Relaxed structures: Cu2GeS3

In Cu2GeS3, a fraction x of the Cu atoms was replaced by Ag. Every composition used one cell of 12 atoms with 4 of these sites, and the atoms and the lattice relaxed.

Cu3AgGe2S6 (P1), relaxed in PBEsol (VASP):
12
Lattice="-1.9015 5.6021 2.6622 -1.8915 -5.596 2.6565 3.7931 -0.0007 5.3188" pbc="T T T"
S 0.001 -1.737 3.824
S -0.117 1.926 4.028
Ge -0.01 0.03 5.143
Ag 0.016 -3.708 5.297
Cu 0.035 3.725 5.375
S -1.875 -0.147 6.54
S 1.875 -0.006 6.598
S 1.89 3.689 6.616
S 2.019 -3.713 6.714
Cu 1.887 1.836 7.948
Cu 1.855 -1.836 7.994
Ge 0.011 -0.026 10.494

CuAgGeS3 (P1), relaxed in r2SCAN (VASP):
12
Lattice="-1.8874 5.7172 2.7861 -1.887 -5.7294 2.8121 3.7746 -0.0125 5.5983" pbc="T T T"
Cu -1.887 1.861 2.851
S 0 1.747 4.074
S 0 -1.948 4.423
Ge 0 -0.005 5.417
Ag 0 3.832 5.49
Cu 0.001 -3.868 5.663
S -1.887 0.172 6.833
S 1.887 0.172 6.833
S 1.888 -3.983 6.886
S 1.887 3.769 7.21
Ag 1.887 -1.898 8.302
Ge 0 -0.017 11.015

CuAgGeS3 (P1), relaxed in PBEsol (VASP):
12
Lattice="-1.8927 5.666 2.7363 -1.8924 -5.6779 2.7615 3.7856 -0.0122 5.4981" pbc="T T T"
Cu -1.892 1.846 2.803
S 0 1.766 3.988
S 0 -1.951 4.304
Ge -0.001 -0.006 5.324
Ag 0.001 3.8 5.41
Cu 0.001 -3.832 5.565
S 1.893 -3.912 6.75
S -1.893 0.155 6.737
S 1.892 0.155 6.737
S 1.893 3.715 7.041
Ag 1.894 -1.878 8.172
Ge 0 -0.018 10.822

CuAg3Ge2S6 (P1), relaxed in PBEsol (VASP):
12
Lattice="-1.9283 5.7505 2.7734 -1.9083 -5.7677 2.8233 3.8356 -0.0307 5.5959" pbc="T T T"
Cu -1.927 1.783 2.819
S -0.003 -1.808 4.207
S -0.123 1.845 4.159
Ge -0.018 0.024 5.387
Ag 0.114 3.88 5.553
Ag 0.01 -3.78 5.659
S -1.895 0.024 6.8
S 1.895 0.099 6.833
S 2.037 -4.049 6.991
S 1.918 3.694 7.214
Ag 1.805 -1.937 8.305
Ge 0.016 -0.104 11.043

Ag2GeS3 (Cm), relaxed in r2SCAN (VASP):
{"group": "Cm", "cell": {"a": 7.109, "b": 11.738, "c": 3.761, "beta": 121.94}, "sites": [["Ag", "4b", 0.0083, 0.3425, 0.0085], ["Ge", "2a", 0.0369, 0, 0.0365], ["S", "2a", 0.2988, 0.5, 0.2986], ["S", "4b", 0.2247, 0.1578, 0.2248]]}

Ag2GeS3 (Cm), relaxed in PBEsol (VASP):
{"group": "Cm", "cell": {"a": 6.976, "b": 11.624, "c": 3.807, "beta": 123.07}, "sites": [["Ag", "4b", 0.0048, 0.3414, 0.0047], ["Ge", "2a", 0.0357, 0, 0.0358], ["S", "2a", 0.2932, 0.5, 0.2933], ["S", "4b", 0.2316, 0.1602, 0.2316]]}
